Relaxed structures: CoSi

The amount of Hf in CoSi was varied, by putting it in place of one Co atom in cells of 32, 16 and 8 atoms. In each cell the atoms and the lattice relaxed.

Hf substituting for Co in CoSi (P213), 6.25% Hf, relaxed in r2SCAN (our DFT code):
{"group": "R3", "cell": {"a": 12.513, "c": 7.81}, "sites": [["Co", "9b", 0.0161, 0.1367, 0.6291], ["Co", "9b", 0.0166, 0.6341, 0.6347], ["Co", "9b", 0.0382, 0.2116, 0.9681], ["Co", "9b", 0.1637, 0.3341, 0.4401], ["Co", "9b", 0.181, 0.4632, 0.9638], ["Hf", "3a", 0, 0, 0.1034], ["Si", "3a", 0, 0, 0.424], ["Si", "9b", 0.05, 0.3533, 0.2], ["Si", "9b", 0.0615, 0.8452, 0.2116], ["Si", "9b", 0.1421, 0.1217, 0.8407], ["Si", "9b", 0.1456, 0.6964, 0.1961], ["Si", "9b", 0.1687, 0.8294, 0.74]]}

Hf substituting for Co in CoSi (P213), 6.25% Hf, relaxed in PBEsol (our DFT code):
{"group": "R3", "cell": {"a": 12.518, "c": 7.801}, "sites": [["Co", "9b", 0.0159, 0.1366, 0.6294], ["Co", "9b", 0.0163, 0.6338, 0.6343], ["Co", "9b", 0.0383, 0.2118, 0.9678], ["Co", "9b", 0.164, 0.334, 0.44], ["Co", "9b", 0.1806, 0.463, 0.9638], ["Hf", "3a", 0, 0, 0.1043], ["Si", "3a", 0, 0, 0.424], ["Si", "9b", 0.0501, 0.3536, 0.1995], ["Si", "9b", 0.0611, 0.8456, 0.2108], ["Si", "9b", 0.1418, 0.1209, 0.8421], ["Si", "9b", 0.1454, 0.6963, 0.196], ["Si", "9b", 0.1687, 0.8294, 0.7402]]}

Hf substituting for Co in CoSi (P213), 6.25% Hf, relaxed in r2SCAN+rVV10 (our DFT code):
{"group": "R3", "cell": {"a": 12.485, "c": 7.798}, "sites": [["Co", "9b", 0.0161, 0.1368, 0.6288], ["Co", "9b", 0.0169, 0.634, 0.6347], ["Co", "9b", 0.0382, 0.2119, 0.9683], ["Co", "9b", 0.164, 0.3343, 0.4399], ["Co", "9b", 0.1813, 0.4633, 0.9639], ["Hf", "3a", 0, 0, 0.1038], ["Si", "3a", 0, 0, 0.4238], ["Si", "9b", 0.0498, 0.3532, 0.1999], ["Si", "9b", 0.0615, 0.8452, 0.2117], ["Si", "9b", 0.1414, 0.1211, 0.8408], ["Si", "9b", 0.1455, 0.6963, 0.1961], ["Si", "9b", 0.1687, 0.8295, 0.7399]]}

Hf substituting for Co in CoSi (P213), 6.25% Hf, relaxed in mBEEF (VASP):
{"group": "R3", "cell": {"a": 12.426, "c": 7.759}, "sites": [["Co", "9b", 0.0165, 0.1369, 0.6291], ["Co", "9b", 0.0173, 0.6347, 0.6349], ["Co", "9b", 0.038, 0.2118, 0.9685], ["Co", "9b", 0.1638, 0.3342, 0.4389], ["Co", "9b", 0.1813, 0.4631, 0.9638], ["Hf", "3a", 0, 0, 0.1042], ["Si", "3a", 0, 0, 0.4235], ["Si", "9b", 0.0499, 0.3537, 0.2], ["Si", "9b", 0.0608, 0.8451, 0.2115], ["Si", "9b", 0.1413, 0.1204, 0.8416], ["Si", "9b", 0.1454, 0.6961, 0.1957], ["Si", "9b", 0.1687, 0.8294, 0.7399]]}

Hf substituting for Co in CoSi (P213), 6.25% Hf, relaxed in HSE06 (our DFT code):
{"group": "R3", "cell": {"a": 12.479, "c": 7.758}, "sites": [["Co", "9b", 0.0149, 0.6341, 0.6335], ["Co", "9b", 0.0151, 0.1356, 0.6308], ["Co", "9b", 0.0372, 0.2094, 0.9674], ["Co", "9b", 0.1632, 0.3337, 0.4416], ["Co", "9b", 0.179, 0.4618, 0.9617], ["Hf", "3a", 0, 0, 0.1029], ["Si", "3a", 0, 0, 0.426], ["Si", "9b", 0.0505, 0.3548, 0.2014], ["Si", "9b", 0.0627, 0.8454, 0.2111], ["Si", "9b", 0.1445, 0.1232, 0.8408], ["Si", "9b", 0.1456, 0.6955, 0.1946], ["Si", "9b", 0.1682, 0.829, 0.7409]]}

Hf substituting for Co in CoSi (P213), 12.5% Hf, relaxed in r2SCAN (our DFT code):
{"group": "R3", "cell": {"a": 6.324, "c": 16.034}, "sites": [["Co", "3a", 0, 0, 0.5568], ["Co", "9b", 0.004, 0.2514, 0.3199], ["Co", "9b", 0.05, 0.2723, 0.8112], ["Hf", "3a", 0, 0, 0.0533], ["Si", "3a", 0, 0, 0.213], ["Si", "3a", 0, 0, 0.7019], ["Si", "9b", 0.1001, 0.7099, 0.5883], ["Si", "9b", 0.1136, 0.6841, 0.1056]]}

Hf substituting for Co in CoSi (P213), 12.5% Hf, relaxed in PBEsol (our DFT code):
{"group": "R3", "cell": {"a": 6.321, "c": 16.0}, "sites": [["Co", "3a", 0, 0, 0.4437], ["Co", "9b", 0.0868, 0.4151, 0.3469], ["Co", "9b", 0.11, 0.3951, 0.8552], ["Hf", "3a", 0, 0, 0.9465], ["Si", "3a", 0, 0, 0.2981], ["Si", "3a", 0, 0, 0.7874], ["Si", "9b", 0.0183, 0.7797, 0.5615], ["Si", "9b", 0.0442, 0.7679, 0.0778]]}

Hf substituting for Co in CoSi (P213), 12.5% Hf, relaxed in r2SCAN+rVV10 (our DFT code):
{"group": "R3", "cell": {"a": 6.31, "c": 16.007}, "sites": [["Co", "3a", 0, 0, 0.4434], ["Co", "9b", 0.0864, 0.4148, 0.3467], ["Co", "9b", 0.1108, 0.3943, 0.8554], ["Hf", "3a", 0, 0, 0.9467], ["Si", "3a", 0, 0, 0.2981], ["Si", "3a", 0, 0, 0.7871], ["Si", "9b", 0.0175, 0.7801, 0.5611], ["Si", "9b", 0.0431, 0.7668, 0.0783]]}

Hf substituting for Co in CoSi (P213), 12.5% Hf, relaxed in mBEEF (VASP):
{"group": "R3", "cell": {"a": 6.287, "c": 15.886}, "sites": [["Co", "3a", 0, 0, 0.5554], ["Co", "9b", 0.0039, 0.2521, 0.32], ["Co", "9b", 0.052, 0.2736, 0.8115], ["Hf", "3a", 0, 0, 0.0534], ["Si", "3a", 0, 0, 0.213], ["Si", "3a", 0, 0, 0.7018], ["Si", "9b", 0.1, 0.7115, 0.5889], ["Si", "9b", 0.1111, 0.6826, 0.105]]}

Hf substituting for Co in CoSi (P213), 12.5% Hf, relaxed in HSE06 (VASP):
{"group": "R3", "cell": {"a": 6.318, "c": 15.864}, "sites": [["Co", "3a", 0, 0, 0.5577], ["Co", "9b", 0.0566, 0.2767, 0.8112], ["Co", "9b", 0.0819, 0.4142, 0.9866], ["Hf", "3a", 0, 0, 0.0527], ["Si", "3a", 0, 0, 0.2141], ["Si", "3a", 0, 0, 0.703], ["Si", "9b", 0.0962, 0.7113, 0.5881], ["Si", "9b", 0.1113, 0.6796, 0.105]]}

Hf substituting for Co in CoSi (P213), 25% Hf, relaxed in r2SCAN (our DFT code):
{"group": "R3", "cell": {"a": 6.412, "c": 8.515}, "sites": [["Co", "9b", 0.0958, 0.6865, 0.2992], ["Hf", "3a", 0, 0, 0.1186], ["Si", "3a", 0, 0, 0.4268], ["Si", "9b", 0.0163, 0.2365, 0.8523]]}

Hf substituting for Co in CoSi (P213), 25% Hf, relaxed in PBEsol (our DFT code):
{"group": "R3", "cell": {"a": 6.41, "c": 8.456}, "sites": [["Co", "9b", 0.0956, 0.6874, 0.2989], ["Hf", "3a", 0, 0, 0.118], ["Si", "3a", 0, 0, 0.426], ["Si", "9b", 0.0176, 0.2389, 0.8531]]}

Hf substituting for Co in CoSi (P213), 25% Hf, relaxed in LDA (VASP):
{"group": "R3", "cell": {"a": 6.369, "c": 8.415}, "sites": [["Co", "9b", 0.0957, 0.688, 0.299], ["Hf", "3a", 0, 0, 0.1181], ["Si", "3a", 0, 0, 0.4264], ["Si", "9b", 0.0171, 0.2386, 0.8528]]}

Hf substituting for Co in CoSi (P213), 25% Hf, relaxed in r2SCAN+rVV10 (our DFT code):
{"group": "R3", "cell": {"a": 6.387, "c": 8.512}, "sites": [["Co", "9b", 0.0967, 0.6882, 0.2994], ["Hf", "3a", 0, 0, 0.1179], ["Si", "3a", 0, 0, 0.4262], ["Si", "9b", 0.016, 0.2367, 0.8525]]}

Hf substituting for Co in CoSi (P213), 25% Hf, relaxed in mBEEF (VASP):
{"group": "R3", "cell": {"a": 6.382, "c": 8.408}, "sites": [["Co", "9b", 0.0957, 0.6874, 0.2993], ["Hf", "3a", 0, 0, 0.118], ["Si", "3a", 0, 0, 0.4264], ["Si", "9b", 0.0159, 0.239, 0.8525]]}

Hf substituting for Co in CoSi (P213), 25% Hf, relaxed in HSE06 (VASP):
{"group": "R3", "cell": {"a": 6.398, "c": 8.459}, "sites": [["Co", "9b", 0.0937, 0.6843, 0.2989], ["Hf", "3a", 0, 0, 0.12], ["Si", "3a", 0, 0, 0.4286], ["Si", "9b", 0.0139, 0.2359, 0.8516]]}
